Crystal record: FeAlO3 (R32)

The starting structure is that of Fe2O3 (R-3c), with 1/2 of the Fe replaced by Al in one ordered arrangement.

Method
We optimised the atoms and lattice with plane-wave PBEsol, keeping the symmetry. We then ran r2SCAN and the hybrid HSE06 on the result. For comparison we relaxed it with the machine-learned potential MACE-MPA-0.

Computing times, on virtual CPUs of a shared Intel Xeon (Granite Rapids) server
Method | k-points | One run
PBEsol | 8×8×8 | 2.5 min on 1 CPU
r2SCAN | 8×8×8 | 3.8 min on 1 CPU
HSE06 | 4×4×4 | 4.3 min on 1 CPU
MACE-MPA-0 | n/a | under 1 s on 1 CPU
One run is the wall time to compute the 10-atom cell from scratch, at fixed geometry with those k-points, plus any analysis of its bands, orbitals and charges, which differs between methods.

The density of states is a broadened average over interpolated bands, and can be 20% or more from the value at the Fermi level itself. Bulk FeAlO3 was computed with parallel spins. At its relaxed geometry under PBEsol, the lower of two antiparallel starts ends about 350 meV per magnetic atom lower, so the moment, gap and stability given are not the ground state's.

Properties
Property | Method and value
Band gap (eV) | PBEsol gives 0.00, r2SCAN gives 0.96
Formation energy (eV/atom) | PBEsol gives −2.063
Spin moment per atom (μB) | PBEsol gives 0.91, r2SCAN gives 1.00, HSE06 gives 1.00
Volume per atom (Å³) | PBEsol gives 9.29, MACE-MPA-0 gives 9.69
Bulk modulus (GPa) | MACE-MPA-0 gives 156
Density of states at E_F (states/eV per atom) | PBEsol gives 0.60

It has no band gap in PBEsol, and the states at the Fermi level are mainly Fe d and O p. The force field rigid-ion Morse disagrees on the bulk modulus, giving 253 GPa.

Experiment
A sample of this composition has been made, with a cell that fits Pna21 (quoted by Gich et al., 2014).

Stability
At 0 K, MACE-MPA-0 finds no imaginary vibration in a supercell of 80 atoms.

Structure
Trigonal, R32 (No. 155, hexagonal axes), with a = 4.926 Å, c = 13.261 Å
O 9d (0, 0.2906, 0), 9e (0, 0.6773, 1/2)
Al 6c (0, 0, 0.1033)
Fe 6c (0, 0, 0.3956)